Relaxed structures: Na2ZnSnSTe3

In Na2ZnSnSTe3, every Zn atom was replaced by Ca, Mn or Cd. Each began in the structure of Na2ZnSnSTe3, and the atoms and the lattice relaxed within its symmetry.

Na2ZnSnSTe3 (Cm), relaxed in PBEsol:
{"group": "Cm", "cell": {"a": 8.285, "b": 8.662, "c": 8.218, "beta": 119.14}, "sites": [["Na", "4b", 0.4968, 0.284, 0.0028], ["S", "2a", 0.1446, 0, 0.2784], ["Sn", "2a", 0.0011, 0, 0.4783], ["Te", "2a", 0.121, 0.5, 0.2419], ["Te", "4b", 0.0945, 0.2632, 0.6931], ["Zn", "2a", 0.4654, 0, 0.4607]]}

Na2ZnSnSTe3 (Cm), relaxed in HSE06:
{"group": "Cm", "cell": {"a": 8.401, "b": 8.76, "c": 8.274, "beta": 119.8}, "sites": [["Na", "4b", 0.0007, 0.2174, 0.9975], ["S", "2a", 0.36, 0.5, 0.7213], ["Sn", "2a", 0.0009, 0, 0.5242], ["Te", "2a", 0.3786, 0, 0.7569], ["Te", "4b", 0.4047, 0.2417, 0.3073], ["Zn", "2a", 0.035, 0.5, 0.5366]]}

Na2CaSnSTe3 (Cm), relaxed in HSE06:
{"group": "Cm", "cell": {"a": 9.166, "b": 9.567, "c": 8.055, "beta": 121.78}, "sites": [["Ca", "2a", 0.0342, 0.5, 0.537], ["Na", "4b", 0.0092, 0.22, 0.9938], ["S", "2a", 0.3846, 0.5, 0.7358], ["Sn", "2a", 0.0028, 0, 0.5278], ["Te", "2a", 0.3539, 0, 0.7808], ["Te", "4b", 0.3957, 0.2701, 0.2898]]}

Na2MnSnSTe3 (Cm), spin-polarized, relaxed in r2SCAN:
{"group": "Cm", "cell": {"a": 8.306, "b": 8.778, "c": 7.599, "beta": 112.13}, "sites": [["Mn", "2a", 0.4829, 0, 0.4469], ["Na", "4b", 0.446, 0.2837, 0.0265], ["S", "2a", 0.1747, 0, 0.2611], ["Sn", "2a", 0.0216, 0, 0.4812], ["Te", "2a", 0.1785, 0.5, 0.2152], ["Te", "4b", 0.0825, 0.2597, 0.6969]]}

Na2CdSnSTe3 (Cm), held on the lattice of Na2ZnSnSTe3, relaxed in PBEsol:
{"group": "Cm", "cell": {"a": 8.287, "b": 8.662, "c": 8.228, "beta": 119.27}, "sites": [["Cd", "2a", 0.4963, 0, 0.4601], ["Na", "4b", 0.4742, 0.2887, 0.0066], ["S", "2a", 0.1459, 0, 0.2732], ["Sn", "2a", 0.0152, 0, 0.4789], ["Te", "2a", 0.1436, 0.5, 0.2193], ["Te", "4b", 0.0828, 0.2504, 0.7032]]}

Na2CdSnSTe3 (Cm), held on the lattice of Na2ZnSnSTe3, relaxed in r2SCAN:
{"group": "Cm", "cell": {"a": 8.381, "b": 8.731, "c": 8.262, "beta": 119.79}, "sites": [["Cd", "2a", 0.0153, 0.5, 0.5366], ["Na", "4b", 0.0135, 0.2123, 0.9964], ["S", "2a", 0.3659, 0.5, 0.7281], ["Sn", "2a", 0.4955, 0.5, 0.5245], ["Te", "2a", 0.3671, 0, 0.7775], ["Te", "4b", 0.4072, 0.2527, 0.2946]]}

Na2CdSnSTe3 (Cm), held on the lattice of Na2ZnSnSTe3, relaxed in HSE06:
{"group": "Cm", "cell": {"a": 8.401, "b": 8.759, "c": 8.273, "beta": 119.78}, "sites": [["Cd", "2a", 0.02, 0.5, 0.5355], ["Na", "4b", 0.0098, 0.2139, 0.9967], ["S", "2a", 0.3695, 0.5, 0.7286], ["Sn", "2a", 0.4984, 0.5, 0.5254], ["Te", "2a", 0.3683, 0, 0.7736], ["Te", "4b", 0.4046, 0.2538, 0.2961]]}
